Monoclinic Ru6CuIr2Co6 from first principles

This crystal was modelled from Ru2IrCo2 (R3m; itself made from Co by substitution) by replacing 33.3% of the Ir by Cu in an ordered pattern.

Method
We optimised the atoms and lattice with plane-wave PBEsol in our DFT code, keeping the symmetry. We then ran the hybrid HSE06 (our DFT code) on the result. For comparison we relaxed it with the machine-learned potential PET-OMat-S.

Computing times, on virtual CPUs of a shared AMD EPYC server
Method | k-points | One run
PBEsol (our DFT code) | 8×8×3 | 2.8 min on 2 CPUs
r2SCAN (VASP) | 8×8×3 | not given
HSE06 (our DFT code) | 8×8×3 | 4.4 min on 16 CPUs
PET-OMat-S | n/a | under 1 s on 1 CPU
PBEsol+DMFT (w2dynamics) | 8×8×4 | not given
One run is the wall time to compute the 15-atom cell from scratch, at fixed geometry with those k-points, plus any analysis of its bands, orbitals and charges, which differs between methods. DMFT's k-points and times are for primitive cells, which can have fewer atoms, and one run covers its bands and all the iterations of its loop.

HSE06 tends to make a metal's bands too wide and its moments too large, so a GGA is often nearer to measurement. Bulk Ru6CuIr2Co6 was computed with parallel spins. At its relaxed geometry under PBEsol, the lower of two antiparallel starts ends about 20 meV per magnetic atom lower, so the moment, gap and stability given are not the ground state's.

Structure
The crystal is monoclinic (Cm). Its primitive cell in extended XYZ format, in Å:
15
Lattice="3.8945 2.2493 0.0004 -3.8945 2.2493 0.0004 0 -1.4976 10.4638" pbc="T T T"
Co 0 4.473 0.026
Co -1.318 2.261 0.022
Co 1.318 2.261 0.022
Co 1.319 0.764 4.13
Co 0 2.973 4.131
Co -1.319 0.764 4.13
Ru 0 1.498 8.459
Ru 2.599 1.503 8.46
Ru -2.599 1.503 8.46
Ru -2.598 1.501 2.1
Ru 0 1.497 2.086
Ru 2.598 1.501 2.1
Cu 0 0.002 6.207
Ir -1.298 2.251 6.227
Ir 1.298 2.251 6.227

Properties
Formation energy (eV/atom): PBEsol gives 0.175, PET-OMat-S gives 0.167
Spin moment per atom (μB): PBEsol gives 0.43, HSE06 gives 1.31
Volume per atom (Å³): PBEsol gives 12.22, PET-OMat-S gives 12.70
Bulk modulus (GPa): PET-OMat-S gives 210

It has no band gap in PBEsol, and the states at the Fermi level are mainly Co d and Ru d. It has none in HSE06 either. Dynamical mean-field theory (PBEsol+DMFT in w2dynamics; U = 7.3 eV and J = 0.88 eV on Co d; U = 9.4 eV and J = 0.98 eV on Cu d; U = 4.7 eV and J = 0.62 eV on Ru d) describes the paramagnet at 600 K. Such results depend on U and J. The paramagnet is a Fermi liquid. It has a mass enhancement of 1.6 and no large unscreened d moment.

Stability
At 0 K, PET-OMat-S finds no imaginary vibration in a supercell of 60 atoms. In PBEsol it is unstable against its elements.